Relaxed structures: FePt2Zn

In FePt2Zn, every Zn atom was replaced by Cu, Cd, In or Hg. Each began in the structure of FePt2Zn, and the atoms and the lattice relaxed within its symmetry.

FePt2Zn (P4/mmm), spin-polarized, relaxed in optB88-vdW (VASP):
{"group": "P4/mmm", "cell": {"a": 2.815, "c": 7.236}, "sites": [["Fe", "1a", 0, 0, 0], ["Pt", "2h", 0.5, 0.5, 0.2461], ["Zn", "1b", 0, 0, 0.5]]}

FePt2Zn (P4/mmm), spin-polarized, relaxed in SOGGA (VASP):
{"group": "P4/mmm", "cell": {"a": 2.757, "c": 7.135}, "sites": [["Fe", "1a", 0, 0, 0], ["Pt", "2h", 0.5, 0.5, 0.2464], ["Zn", "1b", 0, 0, 0.5]]}

FePt2Zn (P4/mmm), spin-polarized, relaxed in HISS (our DFT code):
{"group": "P4/mmm", "cell": {"a": 2.832, "c": 7.167}, "sites": [["Fe", "1a", 0, 0, 0], ["Pt", "2h", 0.5, 0.5, 0.2582], ["Zn", "1b", 0, 0, 0.5]]}

FePt2Zn (P4/mmm), spin-polarized, relaxed in HSE06 (our DFT code):
{"group": "P4/mmm", "cell": {"a": 2.802, "c": 7.27}, "sites": [["Fe", "1a", 0, 0, 0], ["Pt", "2h", 0.5, 0.5, 0.2532], ["Zn", "1b", 0, 0, 0.5]]}

FePt2Cu (P4/mmm), spin-polarized, relaxed in r2SCAN (our DFT code):
{"group": "P4/mmm", "cell": {"a": 2.764, "c": 7.165}, "sites": [["Cu", "1b", 0, 0, 0.5], ["Fe", "1a", 0, 0, 0], ["Pt", "2h", 0.5, 0.5, 0.2494]]}

FePt2Cu (P4/mmm), spin-polarized, relaxed in PBEsol (our DFT code):
{"group": "P4/mmm", "cell": {"a": 2.725, "c": 7.179}, "sites": [["Cu", "1b", 0, 0, 0.5], ["Fe", "1a", 0, 0, 0], ["Pt", "2h", 0.5, 0.5, 0.2476]]}

FePt2Cu (P4/mmm), spin-polarized, relaxed in optB88-vdW (VASP):
{"group": "P4/mmm", "cell": {"a": 2.768, "c": 7.284}, "sites": [["Cu", "1b", 0, 0, 0.5], ["Fe", "1a", 0, 0, 0], ["Pt", "2h", 0.5, 0.5, 0.2467]]}

FePt2Cu (P4/mmm), spin-polarized, relaxed in SOGGA (VASP):
{"group": "P4/mmm", "cell": {"a": 2.713, "c": 7.16}, "sites": [["Cu", "1b", 0, 0, 0.5], ["Fe", "1a", 0, 0, 0], ["Pt", "2h", 0.5, 0.5, 0.2477]]}

FePt2Cu (P4/mmm), spin-polarized, relaxed in HISS (our DFT code):
{"group": "P4/mmm", "cell": {"a": 2.764, "c": 7.37}, "sites": [["Cu", "1b", 0, 0, 0.5], ["Fe", "1a", 0, 0, 0], ["Pt", "2h", 0.5, 0.5, 0.2544]]}

FePt2Cu (P4/mmm), spin-polarized, relaxed in HSE06 (our DFT code):
{"group": "P4/mmm", "cell": {"a": 2.755, "c": 7.321}, "sites": [["Cu", "1b", 0, 0, 0.5], ["Fe", "1a", 0, 0, 0], ["Pt", "2h", 0.5, 0.5, 0.2501]]}

FePt2Cd (P4/mmm), spin-polarized, relaxed in r2SCAN (our DFT code):
{"group": "P4/mmm", "cell": {"a": 2.899, "c": 7.416}, "sites": [["Cd", "1b", 0, 0, 0.5], ["Fe", "1a", 0, 0, 0], ["Pt", "2h", 0.5, 0.5, 0.221]]}

FePt2Cd (P4/mmm), spin-polarized, relaxed in optB88-vdW (VASP):
{"group": "P4/mmm", "cell": {"a": 2.88, "c": 7.606}, "sites": [["Cd", "1b", 0, 0, 0.5], ["Fe", "1a", 0, 0, 0], ["Pt", "2h", 0.5, 0.5, 0.2229]]}

FePt2Cd (P4/mmm), spin-polarized, relaxed in SOGGA (VASP):
{"group": "P4/mmm", "cell": {"a": 2.817, "c": 7.501}, "sites": [["Cd", "1b", 0, 0, 0.5], ["Fe", "1a", 0, 0, 0], ["Pt", "2h", 0.5, 0.5, 0.2238]]}

FePt2Cd (P4/mmm), spin-polarized, relaxed in HISS (our DFT code):
{"group": "P4/mmm", "cell": {"a": 2.952, "c": 7.245}, "sites": [["Cd", "1b", 0, 0, 0.5], ["Fe", "1a", 0, 0, 0], ["Pt", "2h", 0.5, 0.5, 0.2277]]}

FePt2Cd (P4/mmm), spin-polarized, relaxed in HSE06 (our DFT code):
{"group": "P4/mmm", "cell": {"a": 2.912, "c": 7.407}, "sites": [["Cd", "1b", 0, 0, 0.5], ["Fe", "1a", 0, 0, 0], ["Pt", "2h", 0.5, 0.5, 0.221]]}

FePt2In (P4/mmm), spin-polarized, not the ground state, relaxed in PBEsol (our DFT code):
{"group": "P4/mmm", "cell": {"a": 2.867, "c": 7.438}, "sites": [["Fe", "1a", 0, 0, 0], ["In", "1b", 0, 0, 0.5], ["Pt", "2h", 0.5, 0.5, 0.2282]]}

FePt2In (P4/mmm), spin-polarized, not the ground state, relaxed in optB88-vdW (VASP):
{"group": "P4/mmm", "cell": {"a": 2.921, "c": 7.496}, "sites": [["Fe", "1a", 0, 0, 0], ["In", "1b", 0, 0, 0.5], ["Pt", "2h", 0.5, 0.5, 0.2275]]}

FePt2In (P4/mmm), spin-polarized, not the ground state, relaxed in SOGGA (VASP):
{"group": "P4/mmm", "cell": {"a": 2.854, "c": 7.417}, "sites": [["Fe", "1a", 0, 0, 0], ["In", "1b", 0, 0, 0.5], ["Pt", "2h", 0.5, 0.5, 0.2284]]}

FePt2In (P4/mmm), spin-polarized, not the ground state, relaxed in HISS (our DFT code):
{"group": "P4/mmm", "cell": {"a": 2.907, "c": 7.554}, "sites": [["Fe", "1a", 0, 0, 0], ["In", "1b", 0, 0, 0.5], ["Pt", "2h", 0.5, 0.5, 0.2428]]}

FePt2In (P4/mmm), spin-polarized, not the ground state, relaxed in HSE06 (our DFT code):
{"group": "P4/mmm", "cell": {"a": 2.904, "c": 7.591}, "sites": [["Fe", "1a", 0, 0, 0], ["In", "1b", 0, 0, 0.5], ["Pt", "2h", 0.5, 0.5, 0.2401]]}

FePt2Hg (P4/mmm), spin-polarized, relaxed in r2SCAN (our DFT code):
{"group": "P4/mmm", "cell": {"a": 2.904, "c": 7.562}, "sites": [["Fe", "1a", 0, 0, 0], ["Hg", "1b", 0, 0, 0.5], ["Pt", "2h", 0.5, 0.5, 0.2154]]}

FePt2Hg (P4/mmm), spin-polarized, relaxed in PBEsol (our DFT code):
{"group": "P4/mmm", "cell": {"a": 2.837, "c": 7.616}, "sites": [["Fe", "1a", 0, 0, 0], ["Hg", "1b", 0, 0, 0.5], ["Pt", "2h", 0.5, 0.5, 0.2195]]}

FePt2Hg (P4/mmm), spin-polarized, relaxed in optB88-vdW (VASP):
{"group": "P4/mmm", "cell": {"a": 2.888, "c": 7.755}, "sites": [["Fe", "1a", 0, 0, 0], ["Hg", "1b", 0, 0, 0.5], ["Pt", "2h", 0.5, 0.5, 0.2165]]}

FePt2Hg (P4/mmm), spin-polarized, relaxed in SOGGA (VASP):
{"group": "P4/mmm", "cell": {"a": 2.827, "c": 7.594}, "sites": [["Fe", "1a", 0, 0, 0], ["Hg", "1b", 0, 0, 0.5], ["Pt", "2h", 0.5, 0.5, 0.2194]]}

FePt2Hg (P4/mmm), spin-polarized, relaxed in HISS (our DFT code):
{"group": "P4/mmm", "cell": {"a": 2.904, "c": 7.517}, "sites": [["Fe", "1a", 0, 0, 0], ["Hg", "1b", 0, 0, 0.5], ["Pt", "2h", 0.5, 0.5, 0.2176]]}

FePt2Hg (P4/mmm), spin-polarized, relaxed in HSE06 (our DFT code):
{"group": "P4/mmm", "cell": {"a": 2.903, "c": 7.576}, "sites": [["Fe", "1a", 0, 0, 0], ["Hg", "1b", 0, 0, 0.5], ["Pt", "2h", 0.5, 0.5, 0.2172]]}

FePt2Hg (P4/mmm), held on the lattice of FePt2Zn, spin-polarized, relaxed in r2SCAN (our DFT code):
{"group": "P4/mmm", "cell": {"a": 2.799, "c": 7.168}, "sites": [["Fe", "1a", 0, 0, 0], ["Hg", "1b", 0, 0, 0.5], ["Pt", "2h", 0.5, 0.5, 0.2225]]}

FePt2Hg (P4/mmm), held on the lattice of FePt2Zn, spin-polarized, relaxed in PBEsol (our DFT code):
{"group": "P4/mmm", "cell": {"a": 2.769, "c": 7.148}, "sites": [["Fe", "1a", 0, 0, 0], ["Hg", "1b", 0, 0, 0.5], ["Pt", "2h", 0.5, 0.5, 0.2226]]}

FePt2Hg (P4/mmm), held on the lattice of FePt2Zn, spin-polarized, relaxed in optB88-vdW (VASP):
{"group": "P4/mmm", "cell": {"a": 2.815, "c": 7.237}, "sites": [["Fe", "1a", 0, 0, 0], ["Hg", "1b", 0, 0, 0.5], ["Pt", "2h", 0.5, 0.5, 0.2206]]}

FePt2Hg (P4/mmm), held on the lattice of FePt2Zn, spin-polarized, relaxed in SOGGA (VASP):
{"group": "P4/mmm", "cell": {"a": 2.757, "c": 7.135}, "sites": [["Fe", "1a", 0, 0, 0], ["Hg", "1b", 0, 0, 0.5], ["Pt", "2h", 0.5, 0.5, 0.222]]}

FePt2Hg (P4/mmm), held on the lattice of FePt2Zn, spin-polarized, relaxed in HISS (our DFT code):
{"group": "P4/mmm", "cell": {"a": 2.829, "c": 7.182}, "sites": [["Fe", "1a", 0, 0, 0], ["Hg", "1b", 0, 0, 0.5], ["Pt", "2h", 0.5, 0.5, 0.2212]]}

FePt2Hg (P4/mmm), held on the lattice of FePt2Zn, spin-polarized, relaxed in HSE06 (our DFT code):
{"group": "P4/mmm", "cell": {"a": 2.802, "c": 7.271}, "sites": [["Fe", "1a", 0, 0, 0], ["Hg", "1b", 0, 0, 0.5], ["Pt", "2h", 0.5, 0.5, 0.2213]]}
